Relaxed structures: WMoAl10

One point defect at a time was put into WMoAl10: Mo-on-Al antisite (site 2 of 5); Mo-on-Al antisite (site 5 of 5); W-on-Al antisite (site 5 of 5). The perfect cell has 36 atoms. Its lattice was held, and the atoms relaxed.

A neutral Mo-on-Al antisite (site 2 of 5) in WMoAl10 (P312), 36-atom cell, relaxed in PBE (GPAW):
{"group": "R32", "cell": {"a": 8.513, "c": 26.671}, "sites": [["Al", "3a", 0, 0, 0], ["Al", "6c", 0, 0, 0.1666], ["Al", "6c", 0, 0, 0.3326], ["Al", "9d", 0, 0.6666, 0], ["Al", "9e", 0, 0.3318, 0.5], ["Al", "18f", 0.1081, 0.5541, 0.249], ["Al", "18f", 0.1083, 0.5532, 0.5834], ["Al", "18f", 0.1093, 0.5546, 0.9172], ["Mo", "3b", 0, 0, 0.5], ["Mo", "9e", 0, 0.6589, 0.5], ["W", "9d", 0, 0.3337, 0]]}

A neutral Mo-on-Al antisite (site 5 of 5) in WMoAl10 (P312), 36-atom cell, relaxed in PBE (GPAW):
{"group": "R32", "cell": {"a": 8.513, "c": 26.671}, "sites": [["Al", "6c", 0, 0, 0.3331], ["Al", "9d", 0, 0.6675, 0], ["Al", "9e", 0, 0.333, 0.5], ["Al", "9e", 0, 0.6673, 0.5], ["Al", "18f", 0.1073, 0.22, 0.4168], ["Al", "18f", 0.1081, 0.2165, 0.083], ["Al", "18f", 0.1085, 0.2198, 0.7505], ["Mo", "3a", 0, 0, 0], ["Mo", "9d", 0, 0.3303, 0], ["W", "3b", 0, 0, 0.5], ["W", "6c", 0, 0, 0.1673]]}

A neutral W-on-Al antisite (site 5 of 5) in WMoAl10 (P312), 36-atom cell, relaxed in PBE (GPAW):
{"group": "R32", "cell": {"a": 8.513, "c": 26.671}, "sites": [["Al", "6c", 0, 0, 0.3331], ["Al", "9d", 0, 0.667, 0], ["Al", "9e", 0, 0.3332, 0.5], ["Al", "9e", 0, 0.6675, 0.5], ["Al", "18f", 0.1067, 0.2199, 0.4167], ["Al", "18f", 0.1081, 0.2167, 0.0834], ["Al", "18f", 0.1085, 0.2196, 0.7505], ["Mo", "9d", 0, 0.3274, 0], ["W", "3a", 0, 0, 0], ["W", "3b", 0, 0, 0.5], ["W", "6c", 0, 0, 0.1674]]}
